Relaxed structures: Ba2SrO3

In Ba2SrO3, a fraction x of the Sr atoms was replaced by Ca. Every composition used one cell of 12 atoms with 2 of these sites, and the atoms and the lattice relaxed.

Ba2SrO3 (Immm), relaxed in r2SCAN (VASP):
{"group": "Immm", "cell": {"a": 3.815, "b": 5.418, "c": 11.558}, "sites": [["Ba", "4j", 0, 0.5, 0.1655], ["O", "2c", 0, 0, 0.5], ["O", "4i", 0, 0, 0.1544], ["Sr", "2b", 0, 0.5, 0.5]]}

Ba2SrO3 (started in Immm), relaxed in SCAN+rVV10 (VASP):
{"group": "C2/m", "cell": {"a": 6.597, "b": 11.511, "c": 3.798, "beta": 125.13}, "sites": [["Ba", "4g", 0, 0.1656, 0], ["O", "2c", 0, 0, 0.5], ["O", "4h", 0, 0.3457, 0.5], ["Sr", "2b", 0, 0.5, 0]]}

Ba4SrCaO6 (C2/m), relaxed in PBEsol (VASP):
{"group": "C2/m", "cell": {"a": 6.499, "b": 11.381, "c": 6.493, "beta": 109.96}, "sites": [["Ba", "4g", 0, 0.3337, 0], ["Ba", "4h", 0, 0.1641, 0.5], ["Ca", "2a", 0, 0, 0], ["O", "4i", 0.2432, 0, 0.7513], ["O", "8j", 0.241, 0.1489, 0.2425], ["Sr", "2d", 0, 0.5, 0.5]]}

Ba4SrCaO6 (C2/m), relaxed in SCAN+rVV10 (VASP):
{"group": "C2/m", "cell": {"a": 6.523, "b": 11.443, "c": 6.518, "beta": 109.96}, "sites": [["Ba", "4g", 0, 0.3337, 0], ["Ba", "4h", 0, 0.1642, 0.5], ["Ca", "2a", 0, 0, 0], ["O", "4i", 0.2429, 0, 0.7524], ["O", "8j", 0.2416, 0.1486, 0.243], ["Sr", "2d", 0, 0.5, 0.5]]}

Ba4SrCaO6 (C2/m), relaxed in LDA (SIESTA):
{"group": "C2/m", "cell": {"a": 6.452, "b": 11.288, "c": 6.445, "beta": 110.05}, "sites": [["Ba", "4g", 0, 0.3335, 0], ["Ba", "4h", 0, 0.1649, 0.5], ["Ca", "2a", 0, 0, 0], ["O", "4i", 0.2431, 0, 0.7517], ["O", "8j", 0.2411, 0.1482, 0.2424], ["Sr", "2d", 0, 0.5, 0.5]]}

Ba2CaO3 (Immm), relaxed in r2SCAN (VASP):
{"group": "Immm", "cell": {"a": 3.691, "b": 5.318, "c": 11.439}, "sites": [["Ba", "4j", 0, 0.5, 0.1647], ["Ca", "2b", 0, 0.5, 0.5], ["O", "2c", 0, 0, 0.5], ["O", "4i", 0, 0, 0.1432]]}

Ba2CaO3 (Immm), relaxed in PBEsol (VASP):
{"group": "Immm", "cell": {"a": 3.66, "b": 5.27, "c": 11.335}, "sites": [["Ba", "4i", 0, 0, 0.1649], ["Ca", "2c", 0, 0, 0.5], ["O", "2b", 0, 0.5, 0.5], ["O", "4j", 0, 0.5, 0.1433]]}

Ba2CaO3 (started in Immm), relaxed in SCAN+rVV10 (VASP):
{"group": "C2/m", "cell": {"a": 6.441, "b": 11.401, "c": 3.674, "beta": 124.76}, "sites": [["Ba", "4g", 0, 0.335, 0], ["Ca", "2a", 0, 0, 0], ["O", "2d", 0, 0.5, 0.5], ["O", "4h", 0, 0.1431, 0.5]]}
